Ga2BAlN3Sb (Pm)

Ga2BAlN3Sb was modelled from Ga3AlN3As (Pm; itself made from GaN by substitution) by replacing 33.3% of the Ga by B in an ordered pattern, then replacing As by Sb.

Our DFT code relaxed the cell in r2SCAN, with our DFT code's soft PAW datasets, plane waves to 500 eV, Gaussian smearing of 0.1 eV. A copy was also relaxed with the hybrid HSE06 (our DFT code).

Computing times, on virtual CPUs of a shared AMD EPYC server
Method | k-points | One run
r2SCAN (our DFT code) | 7×12×7 | 2.3 min on 1 CPU
r2SCAN (VASP) | 7×12×7 | not given
LAK (VASP) | 7×12×7 | not given
TASK (VASP) | 7×12×7 | not given
HSE06 (our DFT code) | 7×11×7 | 78 s on 6 CPUs
One run is the wall time to compute the 8-atom cell from scratch, at fixed geometry with those k-points, plus any analysis of its bands, orbitals and charges, which differs between methods.

r2SCAN: This metal's phonons change too much with the k-mesh or smearing to give. HSE06 tends to make a metal's bands too wide and its moments too large, so a GGA is often nearer to measurement. The density of states is a broadened average over interpolated bands, and can be 20% or more from the value at the Fermi level itself.

The crystal is monoclinic (Pm). Its primitive cell in fractional coordinates:
a, b, c = 5.407, 3.309, 5.794 Å; α, β, γ = 90°, 88.74°, 90°
N 0.823 0.5 0.3597
N 0.8877 0 0.8107
N 0.4154 0.5 0.645
Al 0.5392 0 0.7691
B 0.5332 0.5 0.3987
Ga 0.9082 0 0.1717
Ga 0.0211 0.5 0.6575
Sb 0.3722 0 0.1878

Method | Formation energy (eV/atom) | Volume per atom (Å³) | Density of states at E_F (states/eV per atom)
r2SCAN | −0.364 | 12.96 | 0.07
HSE06 | −0.298 | 12.85 | 0.04

It has no band gap in r2SCAN. It has none in HSE06 either. BLYP in the program VASP has no result, as its relaxation didn't settle in 14 steps. r2SCAN+D4 in our DFT code has no result, as its electronic state failed the program's own checks.

At 0 K, r2SCAN finds no imaginary vibration at the zone centre, though HSE06 finds it unstable, with imaginary vibration at the zone centre (down to 52i cm⁻¹).